Relaxed structures: Mg3Nb6O11

In Mg3Nb6O11, one Mg atom in 6 (6-fold site) was replaced by Al or Ge. All runs used one cell of 40 atoms, in which the atoms and the lattice relaxed.

Mg3Nb6O11 (P-3m1), relaxed in vdW-DF2 (VASP):
{"group": "P-3m1", "cell": {"a": 6.179, "c": 7.607}, "sites": [["Mg", "1a", 0, 0, 0], ["Mg", "2d", "1/3", "2/3", 0.9227], ["Nb", "6i", 0.1545, 0.309, 0.3463], ["O", "2d", "1/3", "2/3", 0.1855], ["O", "3f", 0, 0.5, 0.5], ["O", "6i", 0.156, 0.3121, 0.8275]]}

Mg3Nb6O11 (P-3m1), relaxed in r2SCAN+rVV10 (our DFT code):
{"group": "P-3m1", "cell": {"a": 6.035, "c": 7.451}, "sites": [["Mg", "1a", 0, 0, 0], ["Mg", "2d", "1/3", "2/3", 0.9237], ["Nb", "6i", 0.1545, 0.309, 0.3469], ["O", "2d", "1/3", "2/3", 0.1874], ["O", "3f", 0, 0.5, 0.5], ["O", "6i", 0.1561, 0.3121, 0.8271]]}

Mg3Nb6O11 (P-3m1), relaxed in r2SCAN0 (VASP):
{"group": "P-3m1", "cell": {"a": 6.006, "c": 7.418}, "sites": [["Mg", "1a", 0, 0, 0], ["Mg", "2d", "1/3", "2/3", 0.0756], ["Nb", "6i", 0.154, 0.3079, 0.6528], ["O", "2d", "1/3", "2/3", 0.811], ["O", "3f", 0, 0.5, 0.5], ["O", "6i", 0.1559, 0.3119, 0.1734]]}

Al substituting for Mg (6-fold site) in Mg3Nb6O11 (P-3m1), 1 in 6, relaxed in r2SCAN (our DFT code):
{"group": "P-3m1", "cell": {"a": 6.043, "c": 14.857}, "sites": [["Al", "1a", 0, 0, 0], ["Mg", "1b", 0, 0, 0.5], ["Mg", "2d", "1/3", "2/3", 0.0369], ["Mg", "2d", "1/3", "2/3", 0.5379], ["Nb", "6i", 0.154, 0.3081, 0.3254], ["Nb", "6i", 0.1543, 0.3085, 0.8269], ["O", "2d", "1/3", "2/3", 0.405], ["O", "2d", "1/3", "2/3", 0.9058], ["O", "6i", 0.0015, 0.5007, 0.247], ["O", "6i", 0.1487, 0.2974, 0.0779], ["O", "6i", 0.1561, 0.3122, 0.587]]}

Al substituting for Mg (6-fold site) in Mg3Nb6O11 (P-3m1), 1 in 6, relaxed in PBEsol (our DFT code):
{"group": "P-3m1", "cell": {"a": 6.016, "c": 14.837}, "sites": [["Al", "1a", 0, 0, 0], ["Mg", "1b", 0, 0, 0.5], ["Mg", "2d", "1/3", "2/3", 0.0373], ["Mg", "2d", "1/3", "2/3", 0.5382], ["Nb", "6i", 0.1548, 0.3096, 0.325], ["Nb", "6i", 0.1549, 0.3097, 0.8269], ["O", "2d", "1/3", "2/3", 0.4051], ["O", "2d", "1/3", "2/3", 0.9059], ["O", "6i", 0.0008, 0.5004, 0.2471], ["O", "6i", 0.1488, 0.2975, 0.0786], ["O", "6i", 0.1558, 0.3117, 0.5878]]}

Al substituting for Mg (6-fold site) in Mg3Nb6O11 (P-3m1), 1 in 6, relaxed in vdW-DF2 (VASP):
{"group": "P-3m1", "cell": {"a": 6.171, "c": 15.166}, "sites": [["Al", "1a", 0, 0, 0], ["Mg", "1b", 0, 0, 0.5], ["Mg", "2d", "1/3", "2/3", 0.0365], ["Mg", "2d", "1/3", "2/3", 0.5383], ["Nb", "6i", 0.1542, 0.3084, 0.326], ["Nb", "6i", 0.1544, 0.3089, 0.8267], ["O", "2d", "1/3", "2/3", 0.4063], ["O", "2d", "1/3", "2/3", 0.9063], ["O", "6i", 0.0013, 0.5007, 0.2475], ["O", "6i", 0.1489, 0.2979, 0.078], ["O", "6i", 0.1562, 0.3125, 0.5864]]}

Al substituting for Mg (6-fold site) in Mg3Nb6O11 (P-3m1), 1 in 6, relaxed in r2SCAN+rVV10 (our DFT code):
{"group": "P-3m1", "cell": {"a": 6.029, "c": 14.828}, "sites": [["Al", "1a", 0, 0, 0], ["Mg", "1b", 0, 0, 0.5], ["Mg", "2d", "1/3", "2/3", 0.0371], ["Mg", "2d", "1/3", "2/3", 0.5379], ["Nb", "6i", 0.1541, 0.3083, 0.3255], ["Nb", "6i", 0.1544, 0.3088, 0.827], ["O", "2d", "1/3", "2/3", 0.4051], ["O", "2d", "1/3", "2/3", 0.906], ["O", "6i", 0.0016, 0.5008, 0.247], ["O", "6i", 0.1489, 0.2978, 0.0778], ["O", "6i", 0.1563, 0.3126, 0.5867]]}

Al substituting for Mg (6-fold site) in Mg3Nb6O11 (P-3m1), 1 in 6, relaxed in HSE06 (VASP):
{"group": "P-3m1", "cell": {"a": 6.017, "c": 14.802}, "sites": [["Al", "1a", 0, 0, 0], ["Mg", "1b", 0, 0, 0.5], ["Mg", "2d", "1/3", "2/3", 0.0365], ["Mg", "2d", "1/3", "2/3", 0.5377], ["Nb", "6i", 0.1537, 0.3075, 0.3251], ["Nb", "6i", 0.154, 0.3081, 0.8267], ["O", "2d", "1/3", "2/3", 0.4042], ["O", "2d", "1/3", "2/3", 0.905], ["O", "6i", 0.0016, 0.5008, 0.2469], ["O", "6i", 0.1488, 0.2976, 0.0785], ["O", "6i", 0.156, 0.3121, 0.5875]]}

Ge substituting for Mg (6-fold site) in Mg3Nb6O11 (P-3m1), 1 in 6, relaxed in r2SCAN (our DFT code):
{"group": "P-3m1", "cell": {"a": 6.04, "c": 15.186}, "sites": [["Ge", "1a", 0, 0, 0], ["Mg", "1b", 0, 0, 0.5], ["Mg", "2d", "1/3", "2/3", 0.0374], ["Mg", "2d", "1/3", "2/3", 0.5377], ["Nb", "6i", 0.1543, 0.3087, 0.3293], ["Nb", "6i", 0.1547, 0.3095, 0.8213], ["O", "2d", "1/3", "2/3", 0.4078], ["O", "2d", "1/3", "2/3", 0.9052], ["O", "6i", 0.0027, 0.5014, 0.7452], ["O", "6i", 0.1559, 0.3118, 0.5853], ["O", "6i", 0.1598, 0.3197, 0.0944]]}

Ge substituting for Mg (6-fold site) in Mg3Nb6O11 (P-3m1), 1 in 6, relaxed in PBEsol (our DFT code):
{"group": "P-3m1", "cell": {"a": 6.007, "c": 15.181}, "sites": [["Ge", "1a", 0, 0, 0], ["Mg", "1b", 0, 0, 0.5], ["Mg", "2d", "1/3", "2/3", 0.0373], ["Mg", "2d", "1/3", "2/3", 0.5378], ["Nb", "6i", 0.155, 0.31, 0.329], ["Nb", "6i", 0.1555, 0.3109, 0.8213], ["O", "2d", "1/3", "2/3", 0.4079], ["O", "2d", "1/3", "2/3", 0.9053], ["O", "6i", 0.0026, 0.5013, 0.7454], ["O", "6i", 0.1558, 0.3116, 0.586], ["O", "6i", 0.1592, 0.3185, 0.0947]]}

Ge substituting for Mg (6-fold site) in Mg3Nb6O11 (P-3m1), 1 in 6, relaxed in vdW-DF2 (VASP):
{"group": "P-3m1", "cell": {"a": 6.178, "c": 15.492}, "sites": [["Ge", "1a", 0, 0, 0], ["Mg", "1b", 0, 0, 0.5], ["Mg", "2d", "1/3", "2/3", 0.039], ["Mg", "2d", "1/3", "2/3", 0.5382], ["Nb", "6i", 0.1545, 0.309, 0.33], ["Nb", "6i", 0.155, 0.31, 0.8212], ["O", "2d", "1/3", "2/3", 0.409], ["O", "2d", "1/3", "2/3", 0.9068], ["O", "6i", 0.0029, 0.5014, 0.7446], ["O", "6i", 0.156, 0.3119, 0.5847], ["O", "6i", 0.1622, 0.3244, 0.0964]]}

Ge substituting for Mg (6-fold site) in Mg3Nb6O11 (P-3m1), 1 in 6, relaxed in r2SCAN+rVV10 (our DFT code):
{"group": "P-3m1", "cell": {"a": 6.025, "c": 15.157}, "sites": [["Ge", "1a", 0, 0, 0], ["Mg", "1b", 0, 0, 0.5], ["Mg", "2d", "1/3", "2/3", 0.0371], ["Mg", "2d", "1/3", "2/3", 0.5376], ["Nb", "6i", 0.1545, 0.3089, 0.3294], ["Nb", "6i", 0.1549, 0.3097, 0.8214], ["O", "2d", "1/3", "2/3", 0.4079], ["O", "2d", "1/3", "2/3", 0.9053], ["O", "6i", 0.0028, 0.5014, 0.7452], ["O", "6i", 0.1561, 0.3122, 0.585], ["O", "6i", 0.16, 0.3199, 0.0941]]}

Ge substituting for Mg (6-fold site) in Mg3Nb6O11 (P-3m1), 1 in 6, relaxed in HSE06 (our DFT code):
{"group": "P-3m1", "cell": {"a": 6.02, "c": 15.148}, "sites": [["Ge", "1a", 0, 0, 0], ["Mg", "1b", 0, 0, 0.5], ["Mg", "2d", "1/3", "2/3", 0.0378], ["Mg", "2d", "1/3", "2/3", 0.5376], ["Nb", "6i", 0.1541, 0.3082, 0.3292], ["Nb", "6i", 0.1545, 0.309, 0.8209], ["O", "2d", "1/3", "2/3", 0.4072], ["O", "2d", "1/3", "2/3", 0.9046], ["O", "6i", 0.0027, 0.5014, 0.745], ["O", "6i", 0.1557, 0.3114, 0.5858], ["O", "6i", 0.1601, 0.3202, 0.0958]]}

Ge substituting for Mg (6-fold site) in Mg3Nb6O11 (P-3m1), 1 in 6, relaxed in r2SCAN0 (VASP):
{"group": "P-3m1", "cell": {"a": 5.998, "c": 15.105}, "sites": [["Ge", "1a", 0, 0, 0], ["Mg", "1b", 0, 0, 0.5], ["Mg", "2d", "1/3", "2/3", 0.0375], ["Mg", "2d", "1/3", "2/3", 0.5372], ["Nb", "6i", 0.154, 0.3079, 0.3294], ["Nb", "6i", 0.1544, 0.3087, 0.8209], ["O", "2d", "1/3", "2/3", 0.4073], ["O", "2d", "1/3", "2/3", 0.9047], ["O", "6i", 0.0029, 0.5015, 0.7448], ["O", "6i", 0.1559, 0.3118, 0.5851], ["O", "6i", 0.1607, 0.3213, 0.0957]]}
